Relaxed structures: CaPd4Al6

One point defect at a time was put into CaPd4Al6: Pd-on-Al antisite (12-fold site); Pd vacancy (9-fold site); Al interstitial. The perfect cell has 33 atoms. Its lattice was held, and the atoms relaxed.

A neutral Pd-on-Al antisite (12-fold site) in CaPd4Al6 (P-6m2), 33-atom cell, relaxed in r2SCAN:
33
Lattice="-3.6139 6.2595 4.0771 -3.6139 -6.2595 4.0771 7.2279 0 4.0771" pbc="T T T"
Al -1.389 -3.354 4.061
Pd 3.582 -2.068 4.077
Ca -0.019 0.011 4.077
Al 3.623 0.457 4.087
Al 2.21 2.88 4.093
Al -2.169 2.966 4.056
Pd 0.082 4.112 4.193
Pd -1.426 -4.981 6.105
Pd 1.399 -4.981 6.116
Al -3.644 -3.691 6.107
Al 3.594 -3.732 6.073
Pd -0.013 -2.534 6.126
Pd -4.922 -1.331 6.116
Al -2.24 -1.258 6.124
Al 2.175 -1.271 6.106
Al 5.06 -1.224 6.064
Pd 2.174 1.236 6.142
Pd -2.234 1.263 6.106
Pd 5.017 1.303 6.125
Pd -5.052 1.353 6.094
Pd 3.53 3.699 6.138
Pd -3.597 3.759 6.089
Al -1.426 5.012 6.126
Al -0.024 2.49 6.168
Al 1.415 5.013 6.159
Pd 3.708 -2.127 8.039
Ca -7.162 0.001 8.105
Al -3.664 0.376 8.119
Al -2.198 2.893 8.144
Al 1.456 -3.275 8.19
Ca 0.032 -0.058 8.204
Al 3.575 0.395 8.175
Al 2.16 2.926 8.154

A neutral Pd-on-Al antisite (12-fold site) in CaPd4Al6 (P-6m2), 33-atom cell, relaxed in PBEsol:
33
Lattice="-3.6175 6.2656 4.0304 -3.6175 -6.2656 4.0304 7.2349 0 4.0304" pbc="T T T"
Al -1.394 -3.355 4.016
Pd 3.588 -2.071 4.03
Ca -0.019 0.011 4.03
Al 3.625 0.451 4.041
Al 2.208 2.884 4.045
Al -2.165 2.99 4.003
Pd 0.086 4.115 4.149
Pd -1.422 -4.983 6.035
Pd 1.389 -4.979 6.046
Al 3.596 -3.758 6.002
Al -3.649 -3.711 6.036
Pd -4.93 -1.331 6.046
Al 2.159 -1.261 6.033
Al 5.086 -1.215 5.993
Pd -5.051 1.349 6.025
Pd -2.243 1.273 6.03
Pd -3.603 3.752 6.02
Pd -0.013 -2.543 6.057
Al -2.228 -1.25 6.055
Pd 2.184 1.244 6.071
Pd 5.011 1.306 6.061
Al -0.023 2.469 6.098
Pd 3.541 3.699 6.066
Al -1.446 5.026 6.058
Al 1.436 5.03 6.089
Pd 3.714 -2.132 7.942
Ca -7.163 -0.002 8.007
Al -3.681 0.364 8.018
Al 1.461 -3.26 8.104
Ca 0.037 -0.061 8.114
Al 3.563 0.38 8.089
Al -2.195 2.901 8.051
Al 2.158 2.931 8.061

A neutral Pd vacancy (9-fold site) in CaPd4Al6 (P-6m2), 33-atom cell, relaxed in r2SCAN:
{"group": "R32", "cell": {"a": 12.519, "c": 12.231}, "sites": [["Al", "9d", 0, 0.8676, 0], ["Al", "9e", 0, 0.192, 0.5], ["Al", "18f", 0.0002, 0.2022, 0.1635], ["Al", "18f", 0.0019, 0.8719, 0.3361], ["Ca", "9e", 0, 0.6662, 0.5], ["Pd", "6c", 0, 0, 0.1671], ["Pd", "9d", 0, 0.4639, 0], ["Pd", "18f", 0.0036, 0.4661, 0.3326]]}

A neutral Pd vacancy (9-fold site) in CaPd4Al6 (P-6m2), 33-atom cell, relaxed in PBEsol:
{"group": "R32", "cell": {"a": 12.531, "c": 12.091}, "sites": [["Al", "9d", 0, 0.1912, 0], ["Al", "9e", 0, 0.866, 0.5], ["Al", "18f", 0.0001, 0.2018, 0.6638], ["Al", "18f", 0.0017, 0.8699, 0.8359], ["Ca", "9d", 0, 0.6663, 0], ["Pd", "6c", 0, 0, 0.3325], ["Pd", "9e", 0, 0.4633, 0.5], ["Pd", "18f", 0.0035, 0.4655, 0.8325]]}

A neutral Al interstitial in CaPd4Al6 (P-6m2), 33-atom cell, relaxed in r2SCAN:
34
Lattice="-3.6139 6.2595 4.0771 -3.6139 -6.2595 4.0771 7.2279 0 4.0771" pbc="T T T"
Ca -0.024 -0.002 3.625
Al -2.225 3.033 3.976
Al -1.522 -3.307 4.055
Pd 3.5 -2.058 4.091
Ca 7.18 0.028 4.077
Al 3.579 0.446 4.065
Al 2.173 2.918 4.077
Pd 0.017 4.163 4.077
Al 1.335 -3.257 4.181
Al -3.671 -3.69 6.042
Pd -1.478 -4.959 6.11
Pd 1.376 -4.963 6.132
Pd -0.065 -2.549 6.143
Al -2.255 -1.33 6.098
Al 4.95 -1.256 6.06
Al 2.042 -1.179 6.116
Pd -0.312 0.18 6.116
Pd -5.021 1.279 6.138
Pd 2.175 1.33 6.088
Pd 4.986 1.29 6.099
Al -2.445 1.412 6.116
Al 0.025 2.618 6.134
Pd -3.619 3.709 6.093
Pd 3.556 3.76 6.121
Al -1.444 4.981 6.06
Al 3.563 -3.659 6.171
Al -5.036 -1.24 6.171
Al 1.36 5.024 6.189
Pd 3.532 -2.002 8.14
Al 3.488 0.472 8.051
Al 1.404 -3.323 8.166
Al 2.103 2.972 8.176
Al -3.739 0.411 8.256
Ca -0.01 0.022 8.607

A neutral Al interstitial in CaPd4Al6 (P-6m2), 33-atom cell, relaxed in PBEsol:
34
Lattice="-3.6175 6.2656 4.0304 -3.6175 -6.2656 4.0304 7.2349 0 4.0304" pbc="T T T"
Ca -0.017 -0.005 3.572
Al -2.216 3.036 3.925
Al -1.522 -3.302 4.008
Pd 3.51 -2.056 4.047
Ca 7.19 0.026 4.03
Al 3.576 0.442 4.017
Al 2.161 2.929 4.03
Pd 0.013 4.17 4.03
Al 1.349 -3.244 4.135
Pd -1.476 -4.955 6.041
Al -3.679 -3.713 5.973
Al -2.251 -1.327 6.026
Al 4.976 -1.253 5.994
Al 2.026 -1.17 6.046
Pd -0.311 0.18 6.046
Pd 2.173 1.334 6.015
Pd 4.979 1.291 6.029
Al -2.447 1.413 6.046
Pd -3.618 3.705 6.02
Al -1.457 4.997 5.991
Pd 1.372 -4.958 6.062
Al 3.573 -3.682 6.098
Pd -0.069 -2.549 6.076
Al -5.056 -1.236 6.1
Pd -5.017 1.281 6.071
Al 0.023 2.613 6.065
Pd 3.554 3.756 6.05
Al 1.376 5.042 6.118
Pd 3.535 -2.012 8.045
Al 3.484 0.454 7.957
Al 1.406 -3.318 8.074
Al 2.098 2.969 8.084
Al -3.738 0.401 8.166
Ca -0.004 0.018 8.52
